Relaxed structures: ZrNbMn4

One point defect at a time was put into ZrNbMn4: Nb-on-Mn antisite; Mn-on-Zr antisite; Nb vacancy. The perfect cell has 24 atoms. Its lattice was held, and the atoms relaxed.

ZrNbMn4 (F-43m), spin-polarized, relaxed in r2SCAN:
{"group": "F-43m", "cell": {"a": 7.001}, "sites": [["Mn", "16e", 0.1251, 0.1251, 0.6251], ["Nb", "4c", 0.25, 0.25, 0.25], ["Zr", "4a", 0, 0, 0]]}

ZrNbMn4 (F-43m), spin-polarized, relaxed in r2SCAN+rVV10:
{"group": "F-43m", "cell": {"a": 6.978}, "sites": [["Mn", "16e", 0.1251, 0.1251, 0.6251], ["Nb", "4c", 0.25, 0.25, 0.25], ["Zr", "4a", 0, 0, 0]]}

A neutral Nb-on-Mn antisite in ZrNbMn4 (F-43m), 24-atom cell, spin-polarized, relaxed in r2SCAN:
{"group": "R3m", "cell": {"a": 9.901, "c": 12.126}, "sites": [["Mn", "9b", 0.0002, 0.5001, 0.3749], ["Mn", "9b", 0.0859, 0.1718, 0.5437], ["Mn", "9b", 0.1711, 0.0855, 0.2064], ["Mn", "18c", 0.0828, 0.4158, 0.5417], ["Nb", "3a", 0, 0, 0.3766], ["Nb", "3a", 0, 0, 0.7508], ["Nb", "9b", 0.0075, 0.5037, 0.7499], ["Zr", "3a", 0, 0, 0.9993], ["Zr", "9b", 0.1701, 0.3402, 0.3329]]}

A neutral Nb-on-Mn antisite in ZrNbMn4 (F-43m), 24-atom cell, spin-polarized, relaxed in PBEsol:
{"group": "R3m", "cell": {"a": 9.669, "c": 11.842}, "sites": [["Mn", "9b", 0.0001, 0.5001, 0.3755], ["Mn", "9b", 0.0862, 0.1724, 0.5472], ["Mn", "9b", 0.1716, 0.0858, 0.2024], ["Mn", "18c", 0.0005, 0.2496, 0.8752], ["Nb", "3a", 0, 0, 0.3762], ["Nb", "3a", 0, 0, 0.7518], ["Nb", "9b", 0.0067, 0.5034, 0.7497], ["Zr", "3a", 0, 0, 0.9975], ["Zr", "9b", 0.1694, 0.3387, 0.333]]}

A neutral Nb-on-Mn antisite in ZrNbMn4 (F-43m), 24-atom cell, spin-polarized, relaxed in r2SCAN+rVV10:
{"group": "R3m", "cell": {"a": 9.868, "c": 12.086}, "sites": [["Mn", "9b", 0.0003, 0.5001, 0.3748], ["Mn", "9b", 0.0859, 0.1718, 0.544], ["Mn", "9b", 0.1709, 0.0855, 0.2061], ["Mn", "18c", 0.0828, 0.416, 0.5417], ["Nb", "3a", 0, 0, 0.3766], ["Nb", "3a", 0, 0, 0.7508], ["Nb", "9b", 0.0074, 0.5037, 0.7499], ["Zr", "3a", 0, 0, 0.9992], ["Zr", "9b", 0.17, 0.34, 0.333]]}

A neutral Mn-on-Zr antisite in ZrNbMn4 (F-43m), 24-atom cell, spin-polarized, relaxed in r2SCAN:
{"group": "P-43m", "cell": {"a": 7.001}, "sites": [["Mn", "1a", 0, 0, 0], ["Mn", "4e", 0.3737, 0.3737, 0.6263], ["Mn", "12i", 0.1218, 0.1218, 0.6318], ["Nb", "4e", 0.2436, 0.2436, 0.2436], ["Zr", "3c", 0, 0.5, 0.5]]}

A neutral Mn-on-Zr antisite in ZrNbMn4 (F-43m), 24-atom cell, spin-polarized, relaxed in PBEsol:
{"group": "P-43m", "cell": {"a": 6.837}, "sites": [["Mn", "1a", 0, 0, 0], ["Mn", "4e", 0.3757, 0.3757, 0.6243], ["Mn", "12i", 0.1222, 0.1222, 0.6306], ["Nb", "4e", 0.2423, 0.2423, 0.2423], ["Zr", "3c", 0, 0.5, 0.5]]}

A neutral Mn-on-Zr antisite in ZrNbMn4 (F-43m), 24-atom cell, spin-polarized, relaxed in r2SCAN+rVV10:
{"group": "P-43m", "cell": {"a": 6.978}, "sites": [["Mn", "1a", 0, 0, 0], ["Mn", "4e", 0.3738, 0.3738, 0.6262], ["Mn", "12i", 0.1217, 0.1217, 0.632], ["Nb", "4e", 0.2436, 0.2436, 0.2436], ["Zr", "3c", 0, 0.5, 0.5]]}

A neutral Nb vacancy in ZrNbMn4 (F-43m), 24-atom cell, spin-polarized, relaxed in r2SCAN:
{"group": "P-43m", "cell": {"a": 7.001}, "sites": [["Mn", "4e", 0.1189, 0.1189, 0.8811], ["Mn", "12i", 0.1076, 0.3621, 0.6379], ["Nb", "3d", 0, 0, 0.5], ["Zr", "4e", 0.2674, 0.2674, 0.2674]]}

A neutral Nb vacancy in ZrNbMn4 (F-43m), 24-atom cell, spin-polarized, relaxed in PBEsol:
{"group": "P-43m", "cell": {"a": 6.837}, "sites": [["Mn", "4e", 0.1219, 0.1219, 0.8781], ["Mn", "12i", 0.1225, 0.3712, 0.6288], ["Nb", "3d", 0, 0, 0.5], ["Zr", "4e", 0.2672, 0.2672, 0.2672]]}

A neutral Nb vacancy in ZrNbMn4 (F-43m), 24-atom cell, spin-polarized, relaxed in r2SCAN+rVV10:
{"group": "P-43m", "cell": {"a": 6.978}, "sites": [["Mn", "4e", 0.1191, 0.1191, 0.8809], ["Mn", "12i", 0.1079, 0.3624, 0.6376], ["Nb", "3d", 0, 0, 0.5], ["Zr", "4e", 0.2684, 0.2684, 0.2684]]}
